Crystal record: Sc4In2O (I4/mmm)

The starting structure is a calculated one from the Alexandria database (agm001075633).

Method
Structure relaxed by r2SCAN in our DFT code. Also run on that structure: the hybrid HSE06 (our DFT code). Relaxed separately: PBEsol (our DFT code) and the machine-learned potential MACE-MPA-0.

Computing times, on virtual CPUs of a shared AMD EPYC server
Method | k-points | One run
r2SCAN (our DFT code) | 9×9×9 | 42 s on 1 CPU
r2SCAN (VASP) | 9×9×9 | not given
PBEsol (our DFT code) | 9×9×9 | 26 s on 1 CPU
r2SCAN+rVV10 (our DFT code) | 9×9×9 | 48 s on 2 CPUs
HSE06 (our DFT code) | 7×7×7 | 33 s on 6 CPUs
MACE-MPA-0 | n/a | under 1 s on 1 CPU
One run is the wall time to compute the 7-atom cell from scratch, at fixed geometry with those k-points, plus any analysis of its bands, orbitals and charges, which differs between methods.

HSE06 tends to make a metal's bands too wide and its moments too large, so a GGA is often nearer to measurement. The density of states is a broadened average over interpolated bands, and can be 20% or more from the value at the Fermi level itself.

Structure
The crystal is tetragonal (I4/mmm). Its primitive cell in JSON:
{"lattice_angstrom": [[0.0, -4.3288, 0.0], [-4.3288, 0.0, 0.0], [2.1644, -2.1644, -7.6435]], "species": ["O", "Sc", "Sc", "Sc", "Sc", "In", "In"], "fractional": [[0.0, 0.0, 0.0], [0.5, 0.0, 0.0], [0.0, 0.5, 0.0], [0.161, 0.839, 0.678], [0.839, 0.161, 0.322], [0.3588, 0.6412, 0.2823], [0.6412, 0.3588, 0.7177]]}

Properties
Property | r2SCAN | HSE06 | PBEsol | MACE-MPA-0
Formation energy (eV/atom) | −1.277 | n/a | −1.185 | −1.140
Volume per atom (Å³) | 20.46 | n/a | 19.87 | 20.45
Bulk modulus (GPa) | n/a | n/a | 84 | 65
Density of states at E_F (states/eV per atom) | 0.47 | 0.20 | 0.54 | n/a
Shear modulus (GPa) | n/a | n/a | 35 | 23
Debye temperature from elasticity (K) | n/a | n/a | 321 | 263
Highest phonon at Γ (cm⁻¹) | n/a | n/a | 487 | 417

It has no band gap in r2SCAN, and the states at the Fermi level are mainly Sc d. It has none in HSE06 either.

Stability
At 0 K, PBEsol finds no imaginary vibration in a supercell of 189 atoms.